Relaxed structures: Sc5InAlN7

One point defect at a time was put into Sc5InAlN7: Sc vacancy (site 4 of 5); O interstitial. The perfect cell has 28 atoms. Its lattice was held, and the atoms relaxed.

Sc5InAlN7 (Cm), relaxed in PBEsol (Quantum ESPRESSO):
{"group": "Cm", "cell": {"a": 13.694, "b": 3.149, "c": 7.711, "beta": 112.51}, "sites": [["Al", "2a", 0.0006, 0, 0.9963], ["In", "2a", 0.4284, 0, 0.2841], ["N", "2a", 0.0036, 0, 0.5121], ["N", "2a", 0.0683, 0.5, 0.1953], ["N", "2a", 0.1419, 0, 0.9332], ["N", "2a", 0.2135, 0.5, 0.6395], ["N", "2a", 0.2819, 0, 0.3615], ["N", "2a", 0.3598, 0.5, 0.0599], ["N", "2a", 0.4324, 0, 0.7964], ["Sc", "2a", 0.0717, 0.5, 0.7185], ["Sc", "2a", 0.1408, 0, 0.4252], ["Sc", "2a", 0.2117, 0.5, 0.1419], ["Sc", "2a", 0.2879, 0, 0.8594], ["Sc", "2a", 0.3577, 0.5, 0.5766]]}

A neutral Sc vacancy (site 4 of 5) in Sc5InAlN7 (Cm), 28-atom cell, spin-polarized, relaxed in PBEsol (Quantum ESPRESSO):
27
Lattice="0 -6.2982 0 6.8468 -1.5746 -0.0334 3.9291 1.5746 7.1038" pbc="T T T"
Al 0.043 -6.271 0.025
Al 0.037 -3.203 0.055
N 4.886 -4.721 0.403
N 4.663 -1.576 0.466
Sc 2.496 -1.582 1.021
N 7.102 -6.315 1.397
N 7.199 -3.139 1.436
Sc 4.963 -6.269 1.961
Sc 5 -3.172 1.965
N 2.901 -3.054 2.652
N 2.9 -0.094 2.651
Sc 7.614 -4.754 2.917
Sc 7.593 -1.543 2.913
N 5.372 -4.711 3.428
N 5.4 -1.58 3.447
Sc 3.22 -4.717 4.049
Sc 3.253 -1.577 4.135
N 7.981 -6.29 4.484
N 7.951 -3.151 4.549
In 5.728 0.005 4.994
In 5.756 -3.151 5.136
N 3.569 -3.178 5.723
N 3.544 0.044 5.712
Sc 8.231 -4.7 6.099
Sc 8.247 -1.6 6.1
N 5.985 -4.811 6.603
N 5.962 -1.492 6.605

A neutral O interstitial in Sc5InAlN7 (Cm), 28-atom cell, relaxed in PBEsol (Quantum ESPRESSO):
29
Lattice="0 -6.2982 0 6.8468 -1.5746 -0.0334 3.9291 1.5746 7.1038" pbc="T T T"
Al 6.836 -1.539 0.102
Al 6.948 -4.965 0.195
N 4.707 -1.613 0.521
N 4.66 -4.793 0.575
Sc 2.558 -4.776 1.011
Sc 2.498 -1.609 0.984
N 7.185 -3.207 1.439
N 7.196 -6.374 1.488
Sc 5.019 -6.335 2.049
Sc 5.068 -3.192 1.99
N 2.868 -3.166 2.563
N 2.865 -0.039 2.606
Sc 7.551 -4.741 3.043
Sc 7.573 -1.614 3.036
N 5.404 -4.74 3.462
N 5.352 -1.59 3.528
Sc 3.232 -4.679 4.038
Sc 3.225 -1.649 3.996
N 7.964 -6.333 4.535
N 7.955 -3.178 4.53
In 5.725 -3.176 5.116
In 5.809 0.01 5.099
N 3.634 0.477 5.736
N 3.588 -3.296 5.79
O 3.422 -0.917 5.907
Sc 8.334 -4.754 6.129
Sc 8.359 -1.608 6.094
N 6.128 -4.743 6.712
N 6.027 -1.61 6.705
